Relaxed structures: Zr5RuSb3

In Zr5RuSb3, one Sb atom in 12 was replaced by Si, Ge or Pb. All runs used one cell of 36 atoms, in which the atoms and the lattice relaxed.

Zr5RuSb3 (P63/mcm), relaxed in r2SCAN:
{"group": "P6_3/mcm", "cell": {"a": 8.694, "c": 5.864}, "sites": [["Ru", "2b", 0, 0, 0], ["Sb", "6g", 0, 0.3939, 0.75], ["Zr", "4d", "1/3", "2/3", 0], ["Zr", "6g", 0, 0.2548, 0.25]]}

Zr5RuSb3 (P63/mcm), relaxed in PBEsol:
{"group": "P6_3/mcm", "cell": {"a": 8.608, "c": 5.795}, "sites": [["Ru", "2b", 0, 0, 0], ["Sb", "6g", 0, 0.3931, 0.75], ["Zr", "4d", "1/3", "2/3", 0], ["Zr", "6g", 0, 0.257, 0.25]]}

Zr5RuSb3 (P63/mcm), relaxed in HSE06:
{"group": "P6_3/mcm", "cell": {"a": 8.652, "c": 5.838}, "sites": [["Ru", "2b", 0, 0, 0], ["Sb", "6g", 0, 0.3949, 0.75], ["Zr", "4d", "1/3", "2/3", 0], ["Zr", "6g", 0, 0.2538, 0.25]]}

Si substituting for Sb in Zr5RuSb3 (P63/mcm), 1 in 12, relaxed in r2SCAN:
{"group": "Amm2", "cell": {"a": 11.732, "b": 15.042, "c": 8.61}, "sites": [["Ru", "4c", 0.1262, 0, 0.9727], ["Ru", "4c", 0.3759, 0, 0.0158], ["Sb", "2a", 0, 0, 0.6224], ["Sb", "4c", 0.2492, 0, 0.3928], ["Sb", "4d", 0, 0.1974, 0.2027], ["Sb", "4e", 0.5, 0.1945, 0.1923], ["Sb", "8f", 0.2513, 0.1972, 0.8053], ["Si", "2b", 0.5, 0, 0.6004], ["Zr", "2a", 0, 0, 0.2332], ["Zr", "2b", 0.5, 0, 0.2781], ["Zr", "4c", 0.2753, 0, 0.7402], ["Zr", "4d", 0, 0.1373, 0.8846], ["Zr", "4e", 0.5, 0.1171, 0.8557], ["Zr", "8f", 0.1256, 0.1645, 0.5041], ["Zr", "8f", 0.2426, 0.1272, 0.1272], ["Zr", "8f", 0.3767, 0.1648, 0.5014]]}

Si substituting for Sb in Zr5RuSb3 (P63/mcm), 1 in 12, relaxed in PBEsol:
{"group": "Amm2", "cell": {"a": 11.588, "b": 14.886, "c": 8.538}, "sites": [["Ru", "4c", 0.1266, 0, 0.9741], ["Ru", "4c", 0.3758, 0, 0.0163], ["Sb", "2a", 0, 0, 0.6205], ["Sb", "4c", 0.2487, 0, 0.3918], ["Sb", "4d", 0, 0.1972, 0.2025], ["Sb", "4e", 0.5, 0.1944, 0.1919], ["Sb", "8f", 0.2515, 0.1966, 0.8056], ["Si", "2b", 0.5, 0, 0.6009], ["Zr", "2a", 0, 0, 0.2365], ["Zr", "2b", 0.5, 0, 0.2794], ["Zr", "4c", 0.2736, 0, 0.7379], ["Zr", "4d", 0, 0.1374, 0.8839], ["Zr", "4e", 0.5, 0.1179, 0.855], ["Zr", "8f", 0.1256, 0.1647, 0.5041], ["Zr", "8f", 0.2432, 0.1286, 0.1285], ["Zr", "8f", 0.3765, 0.165, 0.5009]]}

Si substituting for Sb in Zr5RuSb3 (P63/mcm), 1 in 12, relaxed in HSE06:
{"group": "Amm2", "cell": {"a": 11.7, "b": 14.967, "c": 8.563}, "sites": [["Ru", "4c", 0.1258, 0, 0.9724], ["Ru", "4c", 0.3755, 0, 0.0165], ["Sb", "2a", 0, 0, 0.621], ["Sb", "4c", 0.2496, 0, 0.3935], ["Sb", "4d", 0, 0.198, 0.2026], ["Sb", "4e", 0.5, 0.195, 0.1935], ["Sb", "8f", 0.2511, 0.1977, 0.8049], ["Si", "2b", 0.5, 0, 0.5997], ["Zr", "2a", 0, 0, 0.2319], ["Zr", "2b", 0.5, 0, 0.2781], ["Zr", "4c", 0.276, 0, 0.7419], ["Zr", "4d", 0, 0.1373, 0.8846], ["Zr", "4e", 0.5, 0.1163, 0.857], ["Zr", "8f", 0.1255, 0.1644, 0.5034], ["Zr", "8f", 0.2415, 0.1268, 0.1264], ["Zr", "8f", 0.3765, 0.1651, 0.5017]]}

Ge substituting for Sb in Zr5RuSb3 (P63/mcm), 1 in 12, relaxed in r2SCAN:
{"group": "Amm2", "cell": {"a": 11.728, "b": 15.043, "c": 8.627}, "sites": [["Ge", "2b", 0.5, 0, 0.6005], ["Ru", "4c", 0.1259, 0, 0.9764], ["Ru", "4c", 0.3752, 0, 0.0151], ["Sb", "2a", 0, 0, 0.6188], ["Sb", "4c", 0.2493, 0, 0.3926], ["Sb", "4d", 0, 0.1974, 0.2019], ["Sb", "4e", 0.5, 0.1952, 0.1933], ["Sb", "8f", 0.2511, 0.197, 0.805], ["Zr", "2a", 0, 0, 0.2355], ["Zr", "2b", 0.5, 0, 0.2748], ["Zr", "4c", 0.2715, 0, 0.7414], ["Zr", "4d", 0, 0.1363, 0.8832], ["Zr", "4e", 0.5, 0.1175, 0.8583], ["Zr", "8f", 0.1255, 0.1647, 0.5033], ["Zr", "8f", 0.243, 0.1277, 0.1273], ["Zr", "8f", 0.3761, 0.1656, 0.5009]]}

Ge substituting for Sb in Zr5RuSb3 (P63/mcm), 1 in 12, relaxed in PBEsol:
{"group": "Amm2", "cell": {"a": 11.586, "b": 14.893, "c": 8.551}, "sites": [["Ge", "2b", 0.5, 0, 0.601], ["Ru", "4c", 0.1264, 0, 0.977], ["Ru", "4c", 0.3753, 0, 0.0154], ["Sb", "2a", 0, 0, 0.6185], ["Sb", "4c", 0.2487, 0, 0.3917], ["Sb", "4d", 0, 0.1973, 0.2018], ["Sb", "4e", 0.5, 0.195, 0.1928], ["Sb", "8f", 0.2513, 0.1965, 0.8053], ["Zr", "2a", 0, 0, 0.2378], ["Zr", "2b", 0.5, 0, 0.2761], ["Zr", "4c", 0.27, 0, 0.739], ["Zr", "4d", 0, 0.1367, 0.8827], ["Zr", "4e", 0.5, 0.1186, 0.8575], ["Zr", "8f", 0.1255, 0.1649, 0.5035], ["Zr", "8f", 0.2438, 0.1289, 0.1285], ["Zr", "8f", 0.3761, 0.1656, 0.5004]]}

Ge substituting for Sb in Zr5RuSb3 (P63/mcm), 1 in 12, relaxed in HSE06:
{"group": "Amm2", "cell": {"a": 11.698, "b": 14.973, "c": 8.58}, "sites": [["Ge", "2b", 0.5, 0, 0.5997], ["Ru", "4c", 0.1254, 0, 0.9755], ["Ru", "4c", 0.375, 0, 0.016], ["Sb", "2a", 0, 0, 0.6186], ["Sb", "4c", 0.2496, 0, 0.3934], ["Sb", "4d", 0, 0.198, 0.2016], ["Sb", "4e", 0.5, 0.1957, 0.1946], ["Sb", "8f", 0.2509, 0.1975, 0.8045], ["Zr", "2a", 0, 0, 0.2334], ["Zr", "2b", 0.5, 0, 0.2751], ["Zr", "4c", 0.2724, 0, 0.7433], ["Zr", "4d", 0, 0.1365, 0.8832], ["Zr", "4e", 0.5, 0.1167, 0.8598], ["Zr", "8f", 0.1255, 0.1646, 0.5027], ["Zr", "8f", 0.2421, 0.1271, 0.1262], ["Zr", "8f", 0.376, 0.1658, 0.5012]]}

Pb substituting for Sb in Zr5RuSb3 (P63/mcm), 1 in 12, relaxed in r2SCAN:
{"group": "Amm2", "cell": {"a": 11.769, "b": 15.105, "c": 8.686}, "sites": [["Pb", "2b", 0.5, 0, 0.6287], ["Ru", "4c", 0.1222, 0, 0.9989], ["Ru", "4c", 0.375, 0, 0.9696], ["Sb", "2a", 0, 0, 0.5993], ["Sb", "4c", 0.2564, 0, 0.3955], ["Sb", "4d", 0, 0.1953, 0.1941], ["Sb", "4e", 0.5, 0.196, 0.2059], ["Sb", "8f", 0.2486, 0.198, 0.8054], ["Zr", "2a", 0, 0, 0.2554], ["Zr", "2b", 0.5, 0, 0.2274], ["Zr", "4c", 0.23, 0, 0.7395], ["Zr", "4d", 0, 0.1286, 0.8691], ["Zr", "4e", 0.5, 0.1395, 0.8886], ["Zr", "8f", 0.1249, 0.1675, 0.5002], ["Zr", "8f", 0.256, 0.1226, 0.1291], ["Zr", "8f", 0.3748, 0.168, 0.5071]]}

Pb substituting for Sb in Zr5RuSb3 (P63/mcm), 1 in 12, relaxed in PBEsol:
{"group": "Amm2", "cell": {"a": 11.627, "b": 14.955, "c": 8.602}, "sites": [["Pb", "2b", 0.5, 0, 0.6267], ["Ru", "4c", 0.1231, 0, 0.9998], ["Ru", "4c", 0.3752, 0, 0.9711], ["Sb", "2a", 0, 0, 0.6001], ["Sb", "4c", 0.2556, 0, 0.3942], ["Sb", "4d", 0, 0.1953, 0.1945], ["Sb", "4e", 0.5, 0.1959, 0.2051], ["Sb", "8f", 0.2486, 0.1975, 0.8056], ["Zr", "2a", 0, 0, 0.2575], ["Zr", "2b", 0.5, 0, 0.2304], ["Zr", "4c", 0.2319, 0, 0.7377], ["Zr", "4d", 0, 0.1287, 0.8683], ["Zr", "4e", 0.5, 0.1398, 0.8872], ["Zr", "8f", 0.1249, 0.1674, 0.5002], ["Zr", "8f", 0.2554, 0.1244, 0.1301], ["Zr", "8f", 0.3747, 0.1679, 0.5066]]}

Pb substituting for Sb in Zr5RuSb3 (P63/mcm), 1 in 12, relaxed in HSE06:
{"group": "Amm2", "cell": {"a": 11.73, "b": 15.032, "c": 8.641}, "sites": [["Pb", "2b", 0.5, 0, 0.6303], ["Ru", "4c", 0.1212, 0, 0.9976], ["Ru", "4c", 0.3759, 0, 0.9681], ["Sb", "2a", 0, 0, 0.5991], ["Sb", "4c", 0.256, 0, 0.3968], ["Sb", "4d", 0, 0.1953, 0.1941], ["Sb", "4e", 0.5, 0.1961, 0.2061], ["Sb", "8f", 0.2486, 0.1992, 0.8047], ["Zr", "2a", 0, 0, 0.254], ["Zr", "2b", 0.5, 0, 0.2276], ["Zr", "4c", 0.2284, 0, 0.7412], ["Zr", "4d", 0, 0.1299, 0.8702], ["Zr", "4e", 0.5, 0.1402, 0.8892], ["Zr", "8f", 0.1246, 0.1675, 0.5006], ["Zr", "8f", 0.2574, 0.1211, 0.1282], ["Zr", "8f", 0.3748, 0.1681, 0.5071]]}
